Relaxed structures: AlGeO3

Hydrostatic pressure was applied to AlGeO3. The atoms and the lattice relaxed at each pressure.

AlGeO3 (P-31m), relaxed in r2SCAN (VASP):
{"group": "P-31m", "cell": {"a": 4.823, "c": 5.787}, "sites": [["Al", "2c", "1/3", "2/3", 0], ["Ge", "2e", 0, 0, 0.2917], ["O", "6k", 0, 0.3451, 0.1794]]}

AlGeO3 (P-31m), relaxed in optPBE-vdW (VASP):
{"group": "P-31m", "cell": {"a": 4.885, "c": 5.832}, "sites": [["Al", "2c", "1/3", "2/3", 0], ["Ge", "2e", 0, 0, 0.2914], ["O", "6k", 0, 0.3463, 0.1803]]}

AlGeO3 (P-31m), relaxed in LAK (VASP):
{"group": "P-31m", "cell": {"a": 4.85, "c": 5.856}, "sites": [["Al", "2c", "1/3", "2/3", 0], ["Ge", "2e", 0, 0, 0.2918], ["O", "6k", 0, 0.3462, 0.1775]]}

AlGeO3 (P-31m), at 2.5 GPa, relaxed in r2SCAN (VASP):
{"group": "P-31m", "cell": {"a": 4.802, "c": 5.738}, "sites": [["Al", "2c", "1/3", "2/3", 0], ["Ge", "2e", 0, 0, 0.2925], ["O", "6k", 0, 0.346, 0.1808]]}

AlGeO3 (P-31m), at 2.5 GPa, relaxed in PBEsol (VASP):
{"group": "P-31m", "cell": {"a": 4.816, "c": 5.731}, "sites": [["Al", "2c", "1/3", "2/3", 0], ["Ge", "2e", 0, 0, 0.2918], ["O", "6k", 0, 0.3468, 0.1821]]}

AlGeO3 (P-31m), at 2.5 GPa, relaxed in optPBE-vdW (VASP):
{"group": "P-31m", "cell": {"a": 4.862, "c": 5.778}, "sites": [["Al", "2c", "1/3", "2/3", 0], ["Ge", "2e", 0, 0, 0.2923], ["O", "6k", 0, 0.3472, 0.1818]]}

AlGeO3 (P-31m), at 2.5 GPa, relaxed in LAK (VASP):
{"group": "P-31m", "cell": {"a": 4.829, "c": 5.808}, "sites": [["Al", "2c", "1/3", "2/3", 0], ["Ge", "2e", 0, 0, 0.2927], ["O", "6k", 0, 0.3472, 0.1789]]}

AlGeO3 (P-31m), at 5 GPa, relaxed in r2SCAN (VASP) (doubtful: two programs disagree under PBEsol):
{"group": "P-31m", "cell": {"a": 4.783, "c": 5.694}, "sites": [["Al", "2c", "1/3", "2/3", 0], ["Ge", "2e", 0, 0, 0.2932], ["O", "6k", 0, 0.3469, 0.1821]]}

AlGeO3 (P-31m), at 5 GPa, relaxed in PBEsol (VASP) (doubtful: two programs disagree under PBEsol):
{"group": "P-31m", "cell": {"a": 4.796, "c": 5.683}, "sites": [["Al", "2c", "1/3", "2/3", 0], ["Ge", "2e", 0, 0, 0.2925], ["O", "6k", 0, 0.3477, 0.1835]]}

AlGeO3 (P-31m), at 5 GPa, relaxed in optPBE-vdW (VASP):
{"group": "P-31m", "cell": {"a": 4.841, "c": 5.727}, "sites": [["Al", "2c", "1/3", "2/3", 0], ["Ge", "2e", 0, 0, 0.293], ["O", "6k", 0, 0.3481, 0.1833]]}

AlGeO3 (P-31m), at 5 GPa, relaxed in LAK (VASP):
{"group": "P-31m", "cell": {"a": 4.81, "c": 5.764}, "sites": [["Al", "2c", "1/3", "2/3", 0], ["Ge", "2e", 0, 0, 0.2934], ["O", "6k", 0, 0.3481, 0.1801]]}

AlGeO3 (P-31m), at 10 GPa, relaxed in r2SCAN (VASP) (doubtful: two programs disagree under PBEsol):
{"group": "P-31m", "cell": {"a": 4.749, "c": 5.614}, "sites": [["Al", "2c", "1/3", "2/3", 0], ["Ge", "2e", 0, 0, 0.2942], ["O", "6k", 0, 0.3486, 0.1844]]}

AlGeO3 (P-31m), at 10 GPa, relaxed in PBEsol (VASP) (doubtful: two programs disagree under PBEsol):
{"group": "P-31m", "cell": {"a": 4.76, "c": 5.598}, "sites": [["Al", "2c", "1/3", "2/3", 0], ["Ge", "2e", 0, 0, 0.2935], ["O", "6k", 0, 0.3495, 0.186]]}

AlGeO3 (P-31m), at 10 GPa, relaxed in optPBE-vdW (VASP):
{"group": "P-31m", "cell": {"a": 4.802, "c": 5.637}, "sites": [["Al", "2c", "1/3", "2/3", 0], ["Ge", "2e", 0, 0, 0.294], ["O", "6k", 0, 0.3499, 0.1859]]}

AlGeO3 (P-31m), at 10 GPa, relaxed in LAK (VASP):
{"group": "P-31m", "cell": {"a": 4.774, "c": 5.685}, "sites": [["Al", "2c", "1/3", "2/3", 0], ["Ge", "2e", 0, 0, 0.2944], ["O", "6k", 0, 0.3498, 0.1823]]}
